Relaxed structures: BaMnSb2

In BaMnSb2, every Mn atom was replaced by Cr or Cd. Each began in the structure of BaMnSb2, and the atoms and the lattice relaxed within its symmetry.

BaCrSb2 (I4/mmm), spin-polarized, not the ground state, unstable to distortion according to a learned potential, relaxed in PBE (Quantum ESPRESSO):
{"group": "I4/mmm", "cell": {"a": 4.547, "c": 24.155}, "sites": [["Ba", "4e", 0, 0, 0.1143], ["Cr", "4d", 0, 0.5, 0.25], ["Sb", "4c", 0, 0.5, 0], ["Sb", "4e", 0, 0, 0.3149]]}

BaCdSb2 (I4/mmm), unstable to distortion according to a learned potential, relaxed in PBE (Quantum ESPRESSO) (doubtful):
{"group": "I4/mmm", "cell": {"a": 4.604, "c": 24.694}, "sites": [["Ba", "4e", 0, 0, 0.1122], ["Cd", "4d", 0, 0.5, 0.25], ["Sb", "4c", 0, 0.5, 0], ["Sb", "4e", 0, 0, 0.326]]}

BaCdSb2 (I4/mmm), held on the lattice of BaMnSb2, relaxed in PBE (Quantum ESPRESSO):
{"group": "I4/mmm", "cell": {"a": 4.48, "c": 24.582}, "sites": [["Ba", "4e", 0, 0, 0.1118], ["Cd", "4d", 0, 0.5, 0.25], ["Sb", "4c", 0, 0.5, 0], ["Sb", "4e", 0, 0, 0.3272]]}

BaCdSb2 (I4/mmm), held on the lattice of BaMnSb2, relaxed in PBEsol (VASP):
{"group": "I4/mmm", "cell": {"a": 4.416, "c": 23.565}, "sites": [["Ba", "4e", 0, 0, 0.1134], ["Cd", "4d", 0, 0.5, 0.25], ["Sb", "4c", 0, 0.5, 0], ["Sb", "4e", 0, 0, 0.3292]]}
